Orthorhombic CrRhGe from first principles

The starting structure is that of TiRhGe (Ima2), with Ti replaced by Cr.

Method
VASP relaxed the atoms and the lattice in PBE, with PBE PAW potentials (Cr_pv, Ge_d, Rh_pv), a 520 eV cutoff, Gaussian smearing of 0.1 eV and 5×5×5 k-points along the computed cell's own vectors. The spins are collinear and spin–orbit coupling is left out, so no moment has an orbital part. An atom's moment is the part within a sphere round it, so the atoms' moments needn't add up to the cell's. In a test, such moments on V to Ni lay typically 0.2 to 0.4 μB from measured ordered moments. In a test, a search of spin orders like the one below ended with antiparallel spins for three in four known antiferromagnets, and with parallel ones for seven in eight ferromagnets.

Computing times, on virtual CPUs of a shared server
Method | k-points | Work | Runs | Total CPU time
PBE (VASP) | 5×5×5 | 1 cell of 18 atoms, relaxed | 11 | 11 h
A total includes any relaxation, mostly from another method's geometry, and further runs for band edges, spin states, other properties or references, whose cells and meshes can differ.

The PBE formation energy is against the pure elements, each relaxed by the same method, and has no fitted corrections. In a test on known compounds, such values lay typically 0.05 eV per atom from measured enthalpies, and over 0.18 in one case of ten. It doesn't show whether the crystal is stable against other compounds.

Structure
The crystal is orthorhombic (Ima2). Its 18-atom cell in fractional coordinates:
a, b, c = 7.456, 7.456, 7.456 Å; α, β, γ = 122.35°, 81.47°, 127.83°
Cr 0.7469 0.2168 0.0301
Cr 0.1867 0.7168 0.9699
Cr 0.3605 0.0943 0.7662
Cr 0.3281 0.5943 0.2338
Cr 0.1475 0.2044 0.4431
Cr 0.7613 0.7044 0.5569
Ge 0.7247 0.0013 0.2234
Ge 0.7779 0.5013 0.7766
Ge 0.4209 0.266 0.1808
Ge 0.0852 0.2401 0.8192
Ge 0.0852 0.766 0.3451
Ge 0.4209 0.7401 0.6549
Rh 0.0139 0.0139 0
Rh 0.0139 0.5139 0.5
Rh 0.4938 0.1525 0.4035
Rh 0.749 0.0903 0.5965
Rh 0.749 0.6525 0.1586
Rh 0.4938 0.5903 0.8414

Spin moments in μB, in the same order of atoms:
PBE: 3.12 −3.12 −3.08 3.08 2.99 −2.99 0.00 0.00 0.00 0.00 0.00 0.00 0.00 0.00 0.04 −0.04 −0.04 0.04

Results
Net spin moment of the 18-atom cell: PBE gives 0.01 μB
Formation energy: PBE gives −0.241 eV/atom
Volume: PBE gives 14.80 Å³ per atom

In PBE the state given has antiparallel spins that cancel, and no gap or one of under 0.1 eV. Its spins started with sizes of 3 μB on Cr. The crystal was first relaxed from a start with parallel spins, and two other patterns of signs were then tried at that geometry. The lower lay 70 meV per atom of Cr below the first state, so it was relaxed in its turn and is the one given. The first had parallel spins, with a net moment of 19.12 μB for this cell. An order that wasn't tried may lie lower. The relaxation kept the symmetry of the atoms and their starting spins. Any distortions of under 0.02 Å were then averaged out.